Cd2Ge3 (C2/m)

Cd2Ge3 was derived from Mg2C3 (C2/m) by replacing C by Ge, then replacing Mg by Cd.

PBEsol: plane-wave DFT (Quantum ESPRESSO), gave the structure
HSE06: hybrid DFT (our DFT code), relaxed for itself
PET-OMat-S: machine-learned potential, relaxed for itself
r2SCAN: meta-GGA DFT (our DFT code), relaxed for itself

Computing times, on virtual CPUs of a shared Intel Xeon server
Method | k-points | One run
PBEsol (Quantum ESPRESSO) | 12×12×5 | not given
TM (VASP) | 12×12×5 | not given
r2SCAN (our DFT code) | 12×12×5 | 1.9 min on 1 CPU
HSE06 (our DFT code) | 10×10×4 | 3.5 min on 12 CPUs
HSE12s (our DFT code) | 10×10×4 | 2.3 min on 16 CPUs
PET-OMat-S | n/a | under 1 s on 1 CPU
One run is the wall time to compute the 5-atom cell from scratch, at fixed geometry with those k-points, plus any analysis of its bands, orbitals and charges, which differs between methods.

The cell's proportions changed by 69% as it relaxed. A machine-learned potential finds that this structure, once disturbed, distorts and gains at least 64 meV per atom. HSE06 tends to make a metal's bands too wide and its moments too large, so a GGA is often nearer to measurement. The density of states is a broadened average over interpolated bands, and can be 20% or more from the value at the Fermi level itself.

The crystal is monoclinic (C2/m). Its primitive cell in fractional coordinates:
a, b, c = 3.921, 3.921, 6.688 Å; α, β, γ = 91.68°, 91.68°, 80.38°
Ge 0 0 0
Ge 0.1843 0.1843 0.4089
Ge 0.8157 0.8157 0.5911
Cd 0.407 0.407 0.7951
Cd 0.593 0.593 0.2049

At 0 K, r2SCAN finds almost no stiffness against one strain. In PBEsol it is unstable against its elements.

Formation energy (eV/atom): PBEsol gives 0.217, HSE06 gives 0.319, PET-OMat-S gives 0.232, r2SCAN gives 0.315
Volume per atom (Å³): PBEsol gives 20.26, HSE06 gives 21.00, PET-OMat-S gives 21.77, r2SCAN gives 20.86
Density of states at E_F (states/eV per atom): PBEsol gives 0.44, HSE06 gives 0.38, r2SCAN gives 0.45
Highest phonon at Γ (cm⁻¹): PET-OMat-S gives 184, r2SCAN gives 196

It has no band gap in PBEsol. It has none in HSE06 or HSE12s either.